Relaxed structures from a DFT study of Hf on Al's site in Al2O3 (R-3c); neutral

They can include metastable forms, forms that only their symmetry keeps from distorting, and reference structures, such as a clean host or a free molecule. Many lattices were held, and may come from another functional.

A supercell with the defect (31 Al, 1 Hf and 48 O atoms, net moment 1 μB), relaxed in r2SCAN:
80
Lattice="-4.7539 -8.2341 0 -9.5079 0 0 -4.7539 -2.7447 -8.6536" pbc="T T T"
Al -14.263 -8.235 -8.414
Al -9.514 -8.179 -8.447
Al -7.176 -4.151 -8.448
Al -11.834 -4.139 -8.449
O -13.392 -9.586 -7.558
O -8.47 -9.4 -7.582
O -11.154 -8.359 -7.567
O -15.867 -8.31 -7.559
O -13.527 -6.806 -7.559
O -8.771 -6.725 -7.583
O -10.948 -5.51 -7.584
O -6.199 -5.48 -7.568
O -13.411 -4.435 -7.58
O -8.805 -4.231 -7.583
O -11.172 -2.627 -7.568
O -6.638 -2.634 -7.582
Hf -4.756 -2.748 -6.9
Al -11.874 -6.866 -6.728
Al -7.133 -6.851 -6.728
Al -9.517 -2.752 -6.728
Al -9.508 -5.489 -6.255
Al -16.578 -9.552 -6.228
Al -11.963 -9.579 -6.226
Al -14.247 -5.571 -6.227
O -14.968 -9.713 -5.385
O -10.315 -9.663 -5.366
O -12.631 -8.107 -5.385
O -7.857 -8.108 -5.391
O -15.189 -6.886 -5.385
O -10.428 -6.857 -5.411
O -12.601 -5.613 -5.39
O -7.864 -5.604 -5.412
O -5.49 -4.107 -5.367
O -10.234 -4.01 -5.412
O -8.066 -2.751 -5.391
O -12.72 -2.703 -5.369
Al -9.517 -8.219 -4.561
Al -11.869 -4.117 -4.561
Al -7.14 -4.134 -4.56
Al -14.263 -8.235 -4.518
Al -11.889 -6.856 -4.077
Al -7.134 -6.868 -4.077
Al -9.502 -2.744 -4.077
Al -4.755 -2.744 -4.119
O -3.829 -4.109 -3.26
O -6.398 -2.864 -3.259
O -4.035 -1.26 -3.259
O -10.971 -8.22 -3.229
O -6.209 -8.233 -3.224
O -13.533 -6.974 -3.224
O -8.786 -6.968 -3.246
O -11.15 -5.373 -3.247
O -6.413 -5.39 -3.228
O -8.588 -4.126 -3.248
O -11.142 -2.857 -3.228
O -8.782 -1.26 -3.225
Al -9.508 -5.49 -2.403
Al -4.748 -5.484 -2.42
Al -7.13 -1.381 -2.42
Al -2.385 -1.37 -2.42
Al -14.262 -8.235 -1.854
Al -9.518 -8.233 -1.936
Al -11.879 -4.11 -1.937
Al -7.128 -4.127 -1.936
O -7.878 -8.352 -1.112
O -12.588 -8.346 -1.068
O -10.234 -6.748 -1.085
O -5.496 -6.733 -1.065
O -12.8 -5.471 -1.113
O -8.057 -5.489 -1.084
O -10.234 -4.234 -1.085
O -5.48 -4.221 -1.092
O -7.847 -2.649 -1.114
O -3.115 -2.638 -1.092
O -10.438 -1.394 -1.064
O -5.667 -1.38 -1.092
Al -7.17 -6.864 -0.249
Al -11.869 -6.828 -0.249
Al -9.486 -2.778 -0.248
Al -4.754 -2.746 -0.245

A supercell with the defect (63 Al, 1 Hf and 96 O atoms, net moment 1 μB), relaxed in r2SCAN:
160
Lattice="9.5079 -5.4894 -4.3268 0 10.9788 -4.3268 9.5079 5.4894 4.3268" pbc="T T T"
Hf 9.508 5.489 -6.899
Al 9.521 2.666 -6.232
Al 7.056 6.889 -6.232
Al 11.946 6.913 -6.232
O 8.781 -1.469 -5.413
O 8.576 1.346 -5.404
O 11.171 2.62 -5.398
O 8.77 4.132 -5.365
O 6.191 5.483 -5.398
O 11.052 5.529 -5.365
O 8.701 6.806 -5.365
O 13.561 6.754 -5.404
O 15.897 8.339 -5.413
O 6.385 8.367 -5.404
O 11.161 8.364 -5.398
O 3.845 9.598 -5.413
Al 9.517 0.009 -4.561
Al 7.12 4.1 -4.554
Al 11.905 4.116 -4.554
Al 4.757 8.222 -4.561
Al 14.249 8.237 -4.561
Al 9.498 8.252 -4.554
Al 9.502 -2.685 -4.121
Al 7.126 1.366 -4.082
Al 11.89 1.375 -4.089
Al 4.753 5.484 -4.089
Al 9.508 5.489 -4.109
Al 14.269 5.489 -4.082
Al 2.431 9.582 -4.121
Al 7.127 9.613 -4.082
Al 11.88 9.61 -4.089
Al 16.59 9.571 -4.121
O 10.551 -3.91 -3.255
O 10.238 -1.231 -3.251
O 3.322 8.217 -3.251
O 0.846 9.286 -3.255
O 14.962 9.482 -3.251
O 17.126 11.092 -3.255
O 7.858 -2.864 -3.243
O 5.483 -1.254 -3.247
O 8.051 0 -3.243
O 12.809 0.006 -3.25
O 5.48 1.262 -3.246
O 10.235 1.274 -3.248
O 7.849 2.842 -3.227
O 12.616 2.857 -3.245
O 5.674 4.113 -3.245
O 10.434 4.124 -3.248
O 15.183 4.115 -3.246
O 3.108 5.372 -3.25
O 7.862 5.37 -3.248
O 12.63 5.376 -3.227
O 17.359 5.375 -3.247
O 5.493 6.967 -3.249
O 10.227 6.974 -3.248
O 14.99 6.972 -3.243
O 8.045 8.249 -3.227
O 12.794 8.227 -3.249
O 17.566 8.238 -3.243
O 5.482 9.496 -3.243
O 10.233 9.497 -3.245
O 3.098 11.094 -3.243
O 7.861 11.091 -3.246
O 12.606 11.09 -3.25
O 5.681 12.346 -3.247
Al 7.132 -1.366 -2.402
Al 11.888 -1.36 -2.409
Al 4.755 2.746 -2.406
Al 14.26 2.745 -2.406
Al 9.508 2.754 -2.405
Al 2.386 6.852 -2.409
Al 7.139 6.856 -2.405
Al 11.876 6.857 -2.405
Al 16.632 6.86 -2.402
Al 4.759 10.974 -2.402
Al 9.508 10.977 -2.406
Al 14.249 10.975 -2.409
Al 4.757 0 -1.928
Al 9.507 0.01 -1.923
Al 14.254 0.003 -1.936
Al 2.384 4.122 -1.936
Al 7.136 4.116 -1.92
Al 11.883 4.123 -1.92
Al 16.637 4.12 -1.928
Al 4.763 8.229 -1.923
Al 9.504 8.23 -1.92
Al 14.253 8.228 -1.923
Al 7.129 12.348 -1.928
Al 11.885 12.343 -1.936
O 8.584 -1.362 -1.081
O 13.339 -1.365 -1.08
O 1.674 -0.108 -1.071
O 6.403 -0.105 -1.083
O 11.155 -0.103 -1.087
O 15.893 -0.113 -1.109
O 4.038 1.487 -1.086
O 8.781 1.487 -1.08
O 13.527 1.488 -1.092
O 18.272 1.504 -1.071
O 6.215 2.746 -1.079
O 1.463 2.761 -1.109
O 10.962 2.75 -1.084
O 15.709 2.753 -1.086
O 4.032 4.009 -1.092
O 8.781 4.009 -1.076
O 13.53 4.01 -1.079
O 1.656 5.598 -1.08
O 6.409 5.599 -1.084
O 11.153 5.6 -1.076
O 15.905 5.598 -1.083
O 3.841 6.858 -1.087
O 8.589 6.858 -1.076
O 13.336 6.861 -1.08
O 6.405 8.119 -1.08
O 11.152 8.118 -1.084
O 15.902 8.115 -1.081
O 4.036 9.715 -1.081
O 8.778 9.712 -1.079
O 13.527 9.712 -1.087
O 6.215 10.976 -1.083
O 10.963 10.971 -1.092
O 8.777 12.228 -1.086
O 13.528 12.235 -1.08
O 11.167 13.82 -1.109
O 8.577 15.072 -1.071
Al 2.404 1.408 -0.25
Al 16.594 1.378 -0.25
Al 9.525 13.682 -0.25
Al 7.136 1.371 -0.242
Al 11.881 1.376 -0.248
Al 4.759 5.49 -0.248
Al 9.508 5.489 -0.218
Al 14.26 5.494 -0.242
Al 7.127 9.602 -0.242
Al 11.883 9.601 -0.248
Al 9.507 2.747 0.241
Al 4.782 2.754 0.236
Al 14.239 2.764 0.236
Al 7.133 6.861 0.241
Al 11.883 6.86 0.241
Al 9.502 10.949 0.236
O 10.424 1.369 1.075
O 15.122 1.413 1.092
O 7.858 2.634 1.082
O 12.6 2.638 1.069
O 3.17 2.665 1.093
O 5.492 4.237 1.069
O 10.229 4.228 1.093
O 8.055 5.496 1.093
O 12.806 5.488 1.082
O 10.239 6.744 1.093
O 5.481 6.756 1.075
O 7.86 8.346 1.082
O 12.618 8.343 1.074
O 10.431 9.593 1.069
O 10.231 12.39 1.092
Al 7.132 4.123 1.91
Al 11.879 4.115 1.91
Al 9.513 8.23 1.91
Al 9.508 5.489 2.46

A supercell with the defect (31 Al, 1 Hf and 48 O atoms, net moment 1 μB), relaxed in HSE06:
80
Lattice="-4.7509 -8.2288 0 -9.5018 0 0 -4.7509 -2.7429 -8.6486" pbc="T T T"
Al -14.254 -8.231 -8.41
Al -9.503 -8.178 -8.439
Al -7.172 -4.151 -8.445
Al -11.831 -4.134 -8.445
O -13.378 -9.582 -7.556
O -8.46 -9.405 -7.594
O -11.146 -8.353 -7.563
O -15.856 -8.304 -7.557
O -13.518 -6.805 -7.558
O -8.765 -6.72 -7.581
O -10.94 -5.505 -7.583
O -6.195 -5.477 -7.566
O -13.402 -4.436 -7.588
O -8.797 -4.227 -7.579
O -11.162 -2.626 -7.567
O -6.62 -2.633 -7.585
Hf -4.766 -2.755 -6.87
Al -11.866 -6.857 -6.729
Al -7.128 -6.847 -6.728
Al -9.512 -2.75 -6.729
Al -9.503 -5.484 -6.253
Al -11.955 -9.566 -6.221
Al -16.573 -9.545 -6.235
Al -14.237 -5.566 -6.23
O -14.962 -9.708 -5.388
O -10.31 -9.648 -5.356
O -12.624 -8.099 -5.384
O -7.854 -8.104 -5.392
O -15.18 -6.882 -5.386
O -10.422 -6.849 -5.41
O -12.593 -5.607 -5.391
O -7.859 -5.6 -5.41
O -5.483 -4.115 -5.353
O -10.23 -4.004 -5.412
O -12.728 -2.7 -5.369
O -8.058 -2.748 -5.393
Al -9.512 -8.209 -4.56
Al -11.865 -4.112 -4.561
Al -7.135 -4.133 -4.559
Al -14.256 -8.229 -4.525
Al -7.129 -6.863 -4.078
Al -11.882 -6.85 -4.077
Al -9.497 -2.743 -4.079
Al -4.758 -2.74 -4.105
O -8.583 -4.123 -3.251
O -3.826 -4.103 -3.257
O -6.396 -2.863 -3.257
O -4.033 -1.257 -3.256
O -10.965 -8.211 -3.227
O -6.205 -8.228 -3.226
O -13.527 -6.968 -3.227
O -8.781 -6.963 -3.247
O -11.144 -5.367 -3.249
O -6.409 -5.39 -3.223
O -11.135 -2.851 -3.229
O -8.778 -1.258 -3.23
Al -9.503 -5.485 -2.406
Al -4.743 -5.48 -2.419
Al -7.127 -1.379 -2.421
Al -2.384 -1.366 -2.42
Al -14.251 -8.229 -1.869
Al -9.513 -8.227 -1.935
Al -11.87 -4.106 -1.937
Al -7.123 -4.126 -1.936
O -12.585 -8.343 -1.074
O -7.872 -8.345 -1.111
O -10.228 -6.743 -1.086
O -5.485 -6.739 -1.058
O -12.791 -5.466 -1.118
O -8.051 -5.487 -1.087
O -10.226 -4.23 -1.088
O -5.475 -4.222 -1.092
O -7.841 -2.65 -1.121
O -3.111 -2.634 -1.093
O -10.426 -1.384 -1.059
O -5.665 -1.379 -1.093
Al -7.163 -6.858 -0.252
Al -11.866 -6.827 -0.255
Al -9.475 -2.776 -0.252
Al -4.753 -2.744 -0.248

A supercell with the defect (31 Al, 1 Hf and 48 O atoms, net moment 1 μB), relaxed in PBEsol:
80
Lattice="-4.7727 -8.2666 0 -9.5455 0 0 -4.7727 -2.7555 -8.6721" pbc="T T T"
Al -9.553 -8.212 -8.465
Al -11.881 -4.152 -8.467
Al -7.204 -4.17 -8.466
Al -14.319 -8.268 -8.432
O -13.439 -9.625 -7.577
O -8.506 -9.441 -7.594
O -11.2 -8.393 -7.585
O -15.932 -8.346 -7.578
O -13.583 -6.83 -7.578
O -8.808 -6.75 -7.602
O -10.991 -5.529 -7.603
O -6.221 -5.503 -7.586
O -13.466 -4.449 -7.591
O -8.839 -4.248 -7.6
O -11.216 -2.634 -7.587
O -6.657 -2.646 -7.594
Hf -4.776 -2.761 -6.922
Al -11.922 -6.891 -6.747
Al -7.162 -6.879 -6.747
Al -9.554 -2.762 -6.747
Al -9.547 -5.51 -6.268
Al -16.645 -9.59 -6.24
Al -12.008 -9.614 -6.236
Al -14.305 -5.594 -6.237
O -15.026 -9.753 -5.398
O -10.348 -9.706 -5.388
O -12.681 -8.136 -5.398
O -7.887 -8.139 -5.403
O -15.252 -6.915 -5.398
O -10.472 -6.882 -5.426
O -12.65 -5.637 -5.403
O -7.894 -5.628 -5.426
O -5.51 -4.117 -5.388
O -10.275 -4.023 -5.427
O -8.099 -2.761 -5.404
O -12.782 -2.716 -5.393
Al -9.555 -8.251 -4.577
Al -11.917 -4.133 -4.577
Al -7.168 -4.15 -4.577
Al -14.319 -8.267 -4.527
Al -11.936 -6.883 -4.084
Al -7.162 -6.895 -4.084
Al -9.54 -2.755 -4.085
Al -4.775 -2.754 -4.129
O -8.821 -6.997 -3.254
O -11.196 -5.392 -3.256
O -8.621 -4.141 -3.257
O -3.844 -4.125 -3.271
O -6.425 -2.875 -3.271
O -4.051 -1.263 -3.27
O -11.009 -8.253 -3.242
O -6.232 -8.264 -3.229
O -13.587 -7.003 -3.23
O -6.44 -5.406 -3.241
O -11.19 -2.871 -3.242
O -8.82 -1.263 -3.231
Al -9.546 -5.511 -2.414
Al -4.769 -5.506 -2.432
Al -7.157 -1.384 -2.433
Al -2.394 -1.376 -2.432
Al -9.554 -8.265 -1.939
Al -11.927 -4.127 -1.94
Al -7.157 -4.141 -1.94
Al -14.317 -8.267 -1.843
O -12.626 -8.38 -1.078
O -7.905 -8.387 -1.112
O -10.272 -6.773 -1.089
O -5.522 -6.751 -1.072
O -12.855 -5.494 -1.115
O -8.091 -5.509 -1.089
O -10.275 -4.254 -1.09
O -5.501 -4.237 -1.098
O -7.878 -2.655 -1.116
O -3.128 -2.648 -1.098
O -10.485 -1.407 -1.071
O -5.689 -1.386 -1.098
Al -11.916 -6.856 -0.254
Al -7.198 -6.889 -0.253
Al -9.524 -2.791 -0.252
Al -4.774 -2.756 -0.252
